Relaxed structures: In2GaAlTe4

In In2GaAlTe4, every Te atom was replaced by S or Se. Each began in the structure of In2GaAlTe4, and the atoms and the lattice relaxed within its symmetry.

In2GaAlTe4 (C2), relaxed in LDA (CP2K):
{"group": "C2", "cell": {"a": 8.835, "b": 10.025, "c": 7.061, "beta": 128.05}, "sites": [["Al", "2b", 0, 0.6716, 0.5], ["Ga", "2a", 0, 0.42, 0], ["In", "2a", 0, 0.003, 0], ["In", "2b", 0, 0.253, 0.5], ["Te", "4c", 0.2131, 0.5271, 0.438], ["Te", "4c", 0.2183, 0.7769, 0.9332]]}

In2GaAlS4 (I-4), unstable to distortion according to a learned potential, relaxed in LDA (CP2K):
{"group": "I-4", "cell": {"a": 6.834, "c": 7.78}, "sites": [["Al", "2a", 0, 0, 0], ["Ga", "2d", 0, 0.5, 0.75], ["In", "2b", 0, 0, 0.5], ["In", "2c", 0, 0.5, 0.25], ["S", "8g", 0.1636, 0.249, 0.8781]]}

In2GaAlSe4 (C2), relaxed in HSE06 (our DFT code) (doubtful: two programs disagree under PBEsol):
{"group": "C2", "cell": {"a": 9.744, "b": 8.929, "c": 7.167, "beta": 132.76}, "sites": [["Al", "2b", 0, 0.825, 0.5], ["Ga", "2a", 0, 0.5752, 0], ["In", "2a", 0, 0.0287, 0], ["In", "2b", 0, 0.2751, 0.5], ["Se", "4c", 0.1631, 0.7122, 0.9075], ["Se", "4c", 0.2463, 0.4579, 0.4099]]}

In2GaAlSe4 (C2), relaxed in LDA (CP2K):
{"group": "C2", "cell": {"a": 9.106, "b": 8.776, "c": 6.914, "beta": 131.05}, "sites": [["Al", "2b", 0, 0.8246, 0.5], ["Ga", "2a", 0, 0.5741, 0], ["In", "2a", 0, 0.0126, 0], ["In", "2b", 0, 0.2642, 0.5], ["Se", "4c", 0.1834, 0.7171, 0.9194], ["Se", "4c", 0.2429, 0.4673, 0.4263]]}
